Trigonal SrMgPd2Si2 from first principles

This crystal was built from SrMgPt2Si2 (P-3m1) by replacing Pt by Pd.

r2SCAN: meta-GGA DFT (VASP), gave the structure
HSE06: hybrid DFT (VASP), at the r2SCAN geometry
PBEsol: plane-wave DFT (VASP), relaxed for itself
HSE12: hybrid DFT (VASP), at the r2SCAN geometry

Computing times, on virtual CPUs of a shared Intel Xeon server
Method | k-points | One run
r2SCAN (VASP) | 10×10×5 | not given
r2SCAN (GPAW) | 10×10×5 | 4.4 min on 4 CPUs
PBEsol (VASP) | 10×10×5 | not given
TPSS (VASP) | 10×10×5 | not given
OFR2 (VASP) | 10×10×5 | not given
HSE06 (VASP) | 8×8×4 | not given
HSE12 (VASP) | 8×8×4 | not given
PBEsol+DMFT (w2dynamics) | 12×12×6 | not given
One run is the wall time to compute the 6-atom cell from scratch, at fixed geometry with those k-points, plus any analysis of its bands, orbitals and charges, which differs between methods. HSE06 (VASP) takes its exact exchange from every second k-point along each axis. HSE12 (VASP) takes its exact exchange from every second k-point along each axis. DMFT's k-points and times are for primitive cells, which can have fewer atoms, and one run covers its bands and all the iterations of its loop.

HSE06 tends to make a metal's bands too wide and its moments too large, so a GGA is often nearer to measurement. HSE12 tends to make a metal's bands too wide and its moments too large, so a GGA is often nearer to measurement. HSE12 is a refit of the screened hybrid HSE06, with more exact exchange. The density of states is a broadened average over interpolated bands, and can be 20% or more from the value at the Fermi level itself.

Trigonal, P-3m1 (No. 164), with a = 4.275 Å, c = 7.355 Å
Mg 1b (0, 0, 1/2)
Si 2d (2/3, 1/3, 0.303)
Sr 1a (0, 0, 0)
Pd 2d (1/3, 2/3, 0.338)

Property | r2SCAN | HSE06 | PBEsol | HSE12
Formation energy (eV/atom) | −0.698 | n/a | −0.702 | n/a
Volume per atom (Å³) | 19.40 | n/a | 18.99 | n/a
Density of states at E_F (states/eV per atom) | 0.38 | 0.30 | 0.42 | 0.28

It has no band gap in r2SCAN, and the states at the Fermi level are mainly Pd d and Si p. It has none in HSE06 or HSE12 either. The machine-learned potential SevenNet-l3i5 has no result, as it relaxes the parent to another structure. Dynamical mean-field theory (PBEsol+DMFT in w2dynamics; U = 5.1 eV and J = 0.7 eV on Pd d) describes the paramagnet at 600 K. Such results depend on U and J. The paramagnet is a Fermi liquid. It has a mass enhancement of 1.0 and no large unscreened d moment.